Relaxed structures: TaWMo5

One point defect at a time was put into TaWMo5: Mo vacancy (site 4 of 5); Mo vacancy (site 5 of 5); W vacancy. The perfect cell has 35 atoms. Its lattice was held, and the atoms relaxed.

TaWMo5 (I4mm), relaxed in r2SCAN:
{"group": "I4mm", "cell": {"a": 3.169, "c": 22.258}, "sites": [["Mo", "2a", 0, 0, 0.1431], ["Mo", "2a", 0, 0, 0.2844], ["Mo", "2a", 0, 0, 0.426], ["Mo", "2a", 0, 0, 0.5744], ["Mo", "2a", 0, 0, 0.7154], ["Ta", "2a", 0, 0, 0.9999], ["W", "2a", 0, 0, 0.8569]]}

TaWMo5 (I4mm), relaxed in PBEsol:
{"group": "I4mm", "cell": {"a": 3.15, "c": 22.109}, "sites": [["Mo", "2a", 0, 0, 0.1431], ["Mo", "2a", 0, 0, 0.2843], ["Mo", "2a", 0, 0, 0.4262], ["Mo", "2a", 0, 0, 0.5743], ["Mo", "2a", 0, 0, 0.7153], ["Ta", "2a", 0, 0, 0], ["W", "2a", 0, 0, 0.8568]]}

A neutral Mo vacancy (site 4 of 5) in TaWMo5 (I4mm), 35-atom cell, relaxed in r2SCAN:
{"group": "I4", "cell": {"a": 7.087, "c": 22.258}, "sites": [["Mo", "2a", 0, 0, 0.1169], ["Mo", "2a", 0, 0, 0.6849], ["Mo", "2a", 0, 0, 0.8258], ["Mo", "2a", 0, 0, 0.9744], ["Mo", "8c", 0.0993, 0.6992, 0.6159], ["Mo", "8c", 0.0997, 0.7014, 0.3247], ["Mo", "8c", 0.0999, 0.7001, 0.474], ["Mo", "8c", 0.1003, 0.7016, 0.1851], ["Mo", "8c", 0.1025, 0.699, 0.7569], ["Ta", "2a", 0, 0, 0.3993], ["Ta", "8c", 0.1007, 0.6992, 0.8997], ["W", "2a", 0, 0, 0.5435], ["W", "8c", 0.1004, 0.6998, 0.0434]]}

A neutral Mo vacancy (site 4 of 5) in TaWMo5 (I4mm), 35-atom cell, relaxed in PBEsol:
{"group": "I4", "cell": {"a": 7.043, "c": 22.109}, "sites": [["Mo", "2a", 0, 0, 0.0258], ["Mo", "2a", 0, 0, 0.1741], ["Mo", "2a", 0, 0, 0.3168], ["Mo", "2a", 0, 0, 0.8851], ["Mo", "8c", 0.0993, 0.6991, 0.816], ["Mo", "8c", 0.0999, 0.7014, 0.5247], ["Mo", "8c", 0.0999, 0.7002, 0.6738], ["Mo", "8c", 0.1002, 0.7019, 0.3853], ["Mo", "8c", 0.1021, 0.699, 0.9568], ["Ta", "2a", 0, 0, 0.5991], ["Ta", "8c", 0.1005, 0.6992, 0.0996], ["W", "2a", 0, 0, 0.7436], ["W", "8c", 0.1003, 0.6999, 0.2435]]}

A neutral Mo vacancy (site 5 of 5) in TaWMo5 (I4mm), 35-atom cell, relaxed in r2SCAN (doubtful: the result may have an error that comes from the set-up or the analysis):
{"group": "I4", "cell": {"a": 7.087, "c": 22.258}, "sites": [["Mo", "2a", 0, 0, 0.2866], ["Mo", "2a", 0, 0, 0.5754], ["Mo", "2a", 0, 0, 0.7163], ["Mo", "2a", 0, 0, 0.857], ["Mo", "8c", 0.0983, 0.6991, 0.7851], ["Mo", "8c", 0.0997, 0.7, 0.2156], ["Mo", "8c", 0.1003, 0.6996, 0.9253], ["Mo", "8c", 0.1004, 0.7032, 0.3575], ["Mo", "8c", 0.1007, 0.6994, 0.0736], ["Ta", "2a", 0, 0, 0.0001], ["Ta", "8c", 0.0975, 0.7061, 0.4985], ["W", "2a", 0, 0, 0.1433], ["W", "8c", 0.1002, 0.6991, 0.6432]]}

A neutral Mo vacancy (site 5 of 5) in TaWMo5 (I4mm), 35-atom cell, relaxed in PBEsol (doubtful: the result may have an error that comes from the set-up or the analysis):
{"group": "I4", "cell": {"a": 7.043, "c": 22.109}, "sites": [["Mo", "2a", 0, 0, 0.2865], ["Mo", "2a", 0, 0, 0.5752], ["Mo", "2a", 0, 0, 0.7164], ["Mo", "2a", 0, 0, 0.8571], ["Mo", "8c", 0.0982, 0.6989, 0.7853], ["Mo", "8c", 0.0997, 0.7002, 0.2157], ["Mo", "8c", 0.0999, 0.6996, 0.9255], ["Mo", "8c", 0.1005, 0.7033, 0.3574], ["Mo", "8c", 0.1005, 0.6994, 0.0734], ["Ta", "2a", 0, 0, 0.9999], ["Ta", "8c", 0.0976, 0.7059, 0.4983], ["W", "2a", 0, 0, 0.1433], ["W", "8c", 0.1002, 0.6992, 0.6433]]}

A neutral W vacancy in TaWMo5 (I4mm), 35-atom cell, relaxed in r2SCAN:
{"group": "I4", "cell": {"a": 7.087, "c": 22.258}, "sites": [["Mo", "2a", 0, 0, 0.2833], ["Mo", "2a", 0, 0, 0.4253], ["Mo", "2a", 0, 0, 0.5738], ["Mo", "2a", 0, 0, 0.7153], ["Mo", "2a", 0, 0, 0.8565], ["Mo", "8c", 0.099, 0.699, 0.7843], ["Mo", "8c", 0.0995, 0.7021, 0.0751], ["Mo", "8c", 0.1, 0.7, 0.9256], ["Mo", "8c", 0.1003, 0.7019, 0.2151], ["Mo", "8c", 0.1003, 0.6998, 0.3567], ["Ta", "2a", 0, 0, 0.0003], ["Ta", "8c", 0.1008, 0.6991, 0.5005], ["W", "8c", 0.1009, 0.699, 0.6433]]}

A neutral W vacancy in TaWMo5 (I4mm), 35-atom cell, relaxed in PBEsol:
{"group": "I4", "cell": {"a": 7.043, "c": 22.109}, "sites": [["Mo", "2a", 0, 0, 0.2836], ["Mo", "2a", 0, 0, 0.4255], ["Mo", "2a", 0, 0, 0.5737], ["Mo", "2a", 0, 0, 0.7153], ["Mo", "2a", 0, 0, 0.8564], ["Mo", "8c", 0.099, 0.6989, 0.7843], ["Mo", "8c", 0.0997, 0.7022, 0.0749], ["Mo", "8c", 0.1, 0.7001, 0.9257], ["Mo", "8c", 0.1002, 0.7023, 0.215], ["Mo", "8c", 0.1003, 0.6999, 0.3566], ["Ta", "2a", 0, 0, 0.0004], ["Ta", "8c", 0.1006, 0.6991, 0.5005], ["W", "8c", 0.1009, 0.6989, 0.6433]]}
